Triclinic LiGe2H3O5 from first principles

This crystal was modelled from LiC2H3O5 (P1) by replacing C by Ge.

We optimised the atoms and lattice with plane-wave r2SCAN in our DFT code. We then ran the hybrid HSE06 (our DFT code) on the result. For comparison we relaxed it with PBEsol (our DFT code).

Computing times, on virtual CPUs of a shared Intel Xeon server
Method | k-points | One run
r2SCAN (our DFT code) | 7×5×4 | 4.5 min on 1 CPU
PBEsol (our DFT code) | 7×5×4 | 2.2 min on 1 CPU
r2SCAN+D3(BJ)-ATM (our DFT code) | 7×5×4 | 2.8 min on 1 CPU
TASK (VASP) | 7×5×4 | not given
LC-ωPBE (VASP) | 4×3×2 | not given
HSE06 (our DFT code) | 4×3×2 | 2.7 min on 1 CPU
RPA@r2SCAN (VASP) | n/a | not given
HSE06+BSE (VASP) | 7×5×4 | not given
One run is the wall time to compute the 11-atom cell from scratch, at fixed geometry with those k-points, plus any analysis of its bands, orbitals and charges, which differs between methods. The time of a method with +BSE in its name includes its semilocal bands and screening, but not the run whose gap it borrows. The RPA's time for a cell covers about twenty starts of its program, on the primitive cell and several k-meshes, which count as one run.

An atom moved by 2.6 Å as the cell relaxed, so its bonds may not be those that it was built with. The cell's proportions changed by 77% as it relaxed.

The crystal is triclinic (P1). Its primitive cell in POSCAR format:
LiGe2H3O5
1.0
2.916 -0.2729 0.6251
0.543 6.2774 -0.0471
1.4213 1.0497 7.7719
H Li Ge O
3 1 2 5
Direct
0.4373 0.3752 0.0593
0.7513 0.1829 0.041
0.6038 0.3423 0.4072
0.1297 0.7574 0.889
0.0085 0.9453 0.5052
0.2103 0.671 0.3001
0.7935 0.8258 0.7228
0.4372 0.6635 0.0751
0.4209 0.2185 0.0673
0.6113 0.5078 0.3997
0.5667 0.1059 0.4482

At 0 K, r2SCAN finds no imaginary vibration at the zone centre. The RPA's numerical error is about 5 meV per atom in a crystal with a clear gap and 15 in one without, or at times three times that, so it doesn't resolve smaller differences. In RPA@r2SCAN (VASP), at the r2SCAN geometry, this crystal's formation energy from the elements is −1.299 eV/atom.

Property | Method and value
Band gap (eV) | r2SCAN gives 2.67, HSE06 gives 3.63, PBEsol gives 2.07
Formation energy (eV/atom) | r2SCAN gives −1.287, PBEsol gives −1.284
Volume per atom (Å³) | r2SCAN gives 12.58, PBEsol gives 12.57
Mean static permittivity | r2SCAN gives 7.4, PBEsol gives 9.5

In r2SCAN the gap is nearly direct; the valence edge is mainly O p. LC-ωPBE typically makes a semiconductor's gap 4.5 eV too wide. The hybrid LC-ωPBE in the program VASP disagrees on the band gap, giving 9.18 eV. The machine-learned potential SevenNet-0+D3(BJ) has no result, as it relaxes the crystal to another structure. Excitons were added by the Bethe-Salpeter equation (HSE06+BSE, in VASP), on r2SCAN bands moved rigidly to the gap of HSE06. In tests, such excitons' binding energies lay 10 to 90% above those of published calculations. The ions are held still. In a polar crystal their screening weakens the real binding, at times severalfold if it is well under 1 eV. HSE06's gap is often 1 to 3 eV too narrow in a wide-gap crystal, and about 1 eV in a thin film, which puts the excitons too low by as much, and an index up to 15% too high. In HSE06+BSE, the lowest direct exciton's binding energy is 1.19 eV and the lowest bright exciton's energy is 2.48 eV. The binding energy counts from the smallest direct gap, and that exciton is bright.